Relaxed structures: LaNi2P2

In LaNi2P2, one Ni atom in 10 was replaced by Co, Zn or Pt. All runs used one cell of 25 atoms, in which the atoms and the lattice relaxed.

Co substituting for Ni in LaNi2P2 (I4/mmm), 1 in 10, spin-polarized, relaxed in PBE (VASP):
{"group": "I-4", "cell": {"a": 8.95, "c": 9.686}, "sites": [["Co", "2d", 0, 0.5, 0.75], ["La", "2a", 0, 0, 0], ["La", "8g", 0.1, 0.2994, 0.4989], ["Ni", "2c", 0, 0.5, 0.25], ["Ni", "8g", 0.099, 0.7975, 0.751], ["Ni", "8g", 0.102, 0.8001, 0.2495], ["P", "4e", 0, 0, 0.3672], ["P", "8g", 0.0991, 0.3028, 0.8667], ["P", "8g", 0.0993, 0.2991, 0.1309]]}

Zn substituting for Ni in LaNi2P2 (I4/mmm), 1 in 10, relaxed in PBE (VASP):
{"group": "I-4", "cell": {"a": 8.793, "c": 10.512}, "sites": [["La", "2a", 0, 0, 0], ["La", "8g", 0.0996, 0.3004, 0.4977], ["Ni", "2c", 0, 0.5, 0.25], ["Ni", "8g", 0.0983, 0.8019, 0.2524], ["Ni", "8g", 0.099, 0.7992, 0.748], ["P", "4e", 0, 0, 0.3617], ["P", "8g", 0.1009, 0.2995, 0.145], ["P", "8g", 0.1033, 0.2908, 0.8689], ["Zn", "2d", 0, 0.5, 0.75]]}

Pt substituting for Ni in LaNi2P2 (I4/mmm), 1 in 10, relaxed in PBE (VASP):
{"group": "I-4", "cell": {"a": 9.019, "c": 9.709}, "sites": [["La", "2a", 0, 0, 0], ["La", "8g", 0.0995, 0.2983, 0.4989], ["Ni", "2c", 0, 0.5, 0.25], ["Ni", "8g", 0.0964, 0.7977, 0.2502], ["Ni", "8g", 0.1006, 0.8006, 0.7517], ["P", "4e", 0, 0, 0.3654], ["P", "8g", 0.1016, 0.3008, 0.1315], ["P", "8g", 0.1051, 0.2899, 0.8747], ["Pt", "2d", 0, 0.5, 0.75]]}
